Computed properties of CaMg3AsSe2Cl (Immm)

This crystal was derived from Ca4AsSe2Cl (I4/mmm) by replacing 75% of the Ca by Mg in an ordered pattern.

How was it computed?
HSE06: hybrid DFT (our DFT code), gave the structure
r2SCAN: meta-GGA DFT (our DFT code), relaxed for itself
PET-OMAD-S: machine-learned potential, relaxed for itself

Computing times, on virtual CPUs of a shared AMD EPYC server
Method | k-points | One run
HSE06 (our DFT code) | 6×6×6 | 61 s on 6 CPUs
r2SCAN (our DFT code) | 6×6×6 | 52 s on 1 CPU
MVS (VASP) | 6×6×6 | not given
PBE0 (our DFT code) | 3×3×3 | 46 s on 1 CPU
PET-OMAD-S | n/a | under 1 s on 1 CPU
One run is the wall time to compute the 8-atom cell from scratch, at fixed geometry with those k-points, plus any analysis of its bands, orbitals and charges, which differs between methods. Semilocal runs correct the energies, forces and stresses of PBE0 (our DFT code) for a coarse k-mesh, and a single run's time leaves them out.

What does the calculation predict?
Band gap (eV): HSE06 gives 1.78, r2SCAN gives 1.52
Formation energy (eV/atom): HSE06 gives −1.416, r2SCAN gives −1.502, PET-OMAD-S gives −1.302
Volume per atom (Å³): HSE06 gives 22.34, r2SCAN gives 22.31, PET-OMAD-S gives 21.75
Bulk modulus (GPa): PET-OMAD-S gives 51
Harmonic-mean electron mass (m_e): r2SCAN gives 0.346
Harmonic-mean hole mass (m_e): r2SCAN gives 0.60

In HSE06 the gap is direct. PBE0 typically makes a semiconductor's gap 0.5 eV too wide. The hybrid PBE0 in our DFT code disagrees on the band gap, giving 2.50 eV. PBEsol in our DFT code disagrees on the band gap, giving 0.87 eV.

What is known of its stability?
At 0 K, HSE06 finds no imaginary vibration at the zone centre, though PBEsol in our DFT code finds a vibration that is very soft or unstable. Its HSE06 energy of mixing from Ca4AsSe2Cl and Mg4AsSe2Cl in the I4/mmm structure is +24 meV/atom.

Where are the atoms?
The crystal is orthorhombic (Immm). Its primitive cell in fractional coordinates:
a, b, c = 7.034, 7.034, 7.034 Å; α, β, γ = 132.58°, 134.82°, 67.58°
Cl 0.5 0.5 0
Mg 0.5 0 0.5
Mg 0.2202 0.2202 0
Mg 0.7798 0.7798 0
Ca 0 0.5 0.5
As 0 0 0
Se 0.7422 0.2422 0.5
Se 0.2578 0.7578 0.5